C3H20N4S10 (Fmm2)

This crystal was built from C3H20N4O10 (Fmm2) by replacing O by S.

How was it computed?
We optimised the atoms and lattice with plane-wave r2SCAN+D3(BJ) in our DFT code, keeping the symmetry. For comparison we relaxed it with the hybrid HSE06+D3(BJ) (our DFT code).

Computing times, on virtual CPUs of a shared AMD EPYC server
Method | k-points | One run
r2SCAN+D3(BJ) (our DFT code) | 4×4×4 | 2.9 min on 1 CPU
r2SCAN+D3(BJ) (VASP) | 4×4×4 | not given
r2SCAN+rVV10 (our DFT code) | 4×4×4 | 74 s on 1 CPU
DD-r2SCANH (VASP) | 2×2×2 | not given
HSE06+D3(BJ) (our DFT code) | 3×3×3 | 2.3 min on 2 CPUs
One run is the wall time to compute the 37-atom cell from scratch, at fixed geometry with those k-points, plus any analysis of its bands, orbitals and charges, which differs between methods. One run of DD-r2SCANH (VASP) leaves out the run for its permittivity. Semilocal runs correct the energies, forces and stresses of HSE06+D3(BJ) (our DFT code) for a coarse k-mesh, and a single run's time leaves them out.

The formation energy's elemental references include diamond-cubic C and the S8 molecule. HSE06+D3(BJ) (our DFT code): In tests on layered crystals, this functional made a layer's own lattice about 1% too small, and put the layers about 3% too close. The HSE06+D3(BJ) k-mesh is coarse, which can put its gap about 0.05 eV off.

Where are the atoms?
The crystal is orthorhombic, Fmm2 (No. 42), with a = 8.030 Å, b = 19.550 Å, c = 12.764 Å. Its sites are H 16e (0.185, 0.1427, 0.3773), 8c (0, 0.4482, 0.1288), 8c (0, 0.1587, 0.0442), 16e (0.335, 0.1563, 0.2843), 16e (0.339, 0.0858, 0.3629), 16e (0.192, 0.0940, 0.2685); C 4a (0, 0, 0.0823), 8c (0, 0.2810, 0.0719); N 16e (0.264, 0.1200, 0.3233); S 4a (0, 0, 0.9470), 8c (0, 0.2627, 0.2013), 4a (0, 0, 0.7008), 8c (0, 0.3605, 0.0188), 8c (0, 0.2838, 0.4785), 8c (0, 0.0760, 0.1471).

What does the calculation predict?
Property | r2SCAN+D3(BJ) | HSE06+D3(BJ)
Band gap (eV) | 1.74 | 2.44
Formation energy (eV/atom) | −0.222 | −0.238
Volume per atom (Å³) | 13.54 | 13.59
Harmonic-mean electron mass (m_e) | 1.005 | 0.969

In r2SCAN+D3(BJ) the gap is nearly direct; the valence edge is mainly S p; the conduction edge is mainly C p and S p. The hybrid DD-r2SCANH in the program VASP disagrees on the band gap, giving 3.61 eV.

What is known of its stability?
At 0 K, the machine-learned potential SevenNet-l3i5+D3(BJ) finds it unstable, with imaginary vibration at the zone centre (down to 28i cm⁻¹).